Relaxed structures: Ag3Cu2NiSn2

In Ag3Cu2NiSn2, one Ni atom in 4 was replaced by Co or Au. All runs used one cell of 32 atoms, in which the atoms and the lattice relaxed.

Ag3Cu2NiSn2 (P-4m2), relaxed in r2SCAN:
{"group": "P-4m2", "cell": {"a": 3.952, "c": 8.283}, "sites": [["Ag", "1d", 0, 0, 0.5], ["Ag", "2g", 0, 0.5, 0.7563], ["Cu", "2g", 0, 0.5, 0.2309], ["Ni", "1b", 0.5, 0.5, 0], ["Sn", "1a", 0, 0, 0], ["Sn", "1c", 0.5, 0.5, 0.5]]}

Ag3Cu2NiSn2 (P-4m2), relaxed in PBEsol:
{"group": "P-4m2", "cell": {"a": 3.912, "c": 8.246}, "sites": [["Ag", "1d", 0, 0, 0.5], ["Ag", "2g", 0, 0.5, 0.7563], ["Cu", "2g", 0, 0.5, 0.2329], ["Ni", "1b", 0.5, 0.5, 0], ["Sn", "1a", 0, 0, 0], ["Sn", "1c", 0.5, 0.5, 0.5]]}

Co substituting for Ni in Ag3Cu2NiSn2 (P-4m2), 1 in 4, relaxed in r2SCAN:
{"group": "I-4m2", "cell": {"a": 7.873, "c": 16.678}, "sites": [["Ag", "8h", 0.2492, 0.2508, 0.75], ["Ag", "8i", 0, 0.25, 0.1237], ["Ag", "8i", 0, 0.2518, 0.6202], ["Co", "2a", 0, 0, 0], ["Cu", "8i", 0, 0.2476, 0.8832], ["Cu", "8i", 0, 0.2492, 0.3868], ["Ni", "2b", 0, 0, 0.5], ["Ni", "4f", 0, 0.5, 0.0009], ["Sn", "2c", 0, 0.5, 0.25], ["Sn", "2d", 0, 0.5, 0.75], ["Sn", "4e", 0, 0, 0.2538], ["Sn", "8g", 0.2455, 0.2455, 0]]}

Co substituting for Ni in Ag3Cu2NiSn2 (P-4m2), 1 in 4, relaxed in PBEsol:
{"group": "I-4m2", "cell": {"a": 7.802, "c": 16.568}, "sites": [["Ag", "8h", 0.2494, 0.2506, 0.75], ["Ag", "8i", 0, 0.2503, 0.1234], ["Ag", "8i", 0, 0.2514, 0.6205], ["Co", "2a", 0, 0, 0], ["Cu", "8i", 0, 0.2481, 0.8823], ["Cu", "8i", 0, 0.2493, 0.3853], ["Ni", "2b", 0, 0, 0.5], ["Ni", "4f", 0, 0.5, 0.0007], ["Sn", "2c", 0, 0.5, 0.25], ["Sn", "2d", 0, 0.5, 0.75], ["Sn", "4e", 0, 0, 0.2529], ["Sn", "8g", 0.246, 0.246, 0]]}

Au substituting for Ni in Ag3Cu2NiSn2 (P-4m2), 1 in 4, relaxed in r2SCAN:
{"group": "I-4m2", "cell": {"a": 8.013, "c": 16.413}, "sites": [["Ag", "8h", 0.249, 0.251, 0.25], ["Ag", "8i", 0, 0.2468, 0.6252], ["Ag", "8i", 0, 0.261, 0.1203], ["Au", "2a", 0, 0, 0], ["Cu", "8i", 0, 0.2476, 0.3806], ["Cu", "8i", 0, 0.2585, 0.8843], ["Ni", "2b", 0, 0, 0.5], ["Ni", "4f", 0, 0.5, 0.503], ["Sn", "2c", 0, 0.5, 0.25], ["Sn", "2d", 0, 0.5, 0.75], ["Sn", "4e", 0, 0, 0.2434], ["Sn", "8g", 0.2385, 0.2385, 0.5]]}

Au substituting for Ni in Ag3Cu2NiSn2 (P-4m2), 1 in 4, relaxed in PBEsol:
{"group": "I-4m2", "cell": {"a": 7.92, "c": 16.367}, "sites": [["Ag", "8h", 0.2493, 0.2507, 0.25], ["Ag", "8i", 0, 0.2475, 0.6247], ["Ag", "8i", 0, 0.2598, 0.1209], ["Au", "2a", 0, 0, 0], ["Cu", "8i", 0, 0.2475, 0.3801], ["Cu", "8i", 0, 0.2569, 0.8828], ["Ni", "2b", 0, 0, 0.5], ["Ni", "4f", 0, 0.5, 0.5025], ["Sn", "2c", 0, 0.5, 0.25], ["Sn", "2d", 0, 0.5, 0.75], ["Sn", "4e", 0, 0, 0.2446], ["Sn", "8g", 0.2396, 0.2396, 0.5]]}
